Monoclinic PbIn9 from first principles

PbIn9 was built from PbSn9 (C2; itself made from Sn by substitution) by replacing Sn by In.

PBEsol: plane-wave DFT, gave the structure
MACE-MPA-0: machine-learned potential, relaxed for itself
r2SCAN: meta-GGA DFT, relaxed for itself

Computing times, on virtual CPUs of a shared Intel Xeon (Granite Rapids) server
Method | k-points | One run
PBEsol | 5×5×6 | 2.8 min on 2 CPUs
r2SCAN | 5×5×6 | 2.1 min on 2 CPUs
MACE-MPA-0 | n/a | under 1 s on 1 CPU
One run is the wall time to compute the 10-atom cell from scratch, at fixed geometry with those k-points, plus any analysis of its bands, orbitals and charges, which differs between methods.

The cell's proportions changed by 85% as it relaxed. The density of states is a broadened average over interpolated bands, and can be 20% or more from the value at the Fermi level itself.

The crystal is monoclinic (C2). Its primitive cell in extended XYZ format, in Å:
10
Lattice="4.4496 -5.5486 0.7084 4.4496 5.5486 0.7084 0.5978 0 5.3922" pbc="T T T"
In 7.411 1.671 4.358
In 3.74 4.399 2.198
In 5.443 1.67 1.928
In 6.813 -1.082 5.854
In 4.054 1.67 4.882
In 4.749 -1.15 3.405
In 2.087 1.671 2.451
In 2.684 -1.082 0.955
In 5.757 4.399 4.611
Pb 4.45 -3.844 0.708

Formation energy (eV/atom): PBEsol gives 0.003, MACE-MPA-0 gives 0.012, r2SCAN gives −0.002
Volume per atom (Å³): PBEsol gives 26.16, MACE-MPA-0 gives 27.92, r2SCAN gives 26.97
Density of states at E_F (states/eV per atom): PBEsol gives 0.43, r2SCAN gives 0.42

It has no band gap in PBEsol, and the states at the Fermi level are mainly In p and In s.

At 0 K, MACE-MPA-0 finds a vibration that is very soft or unstable.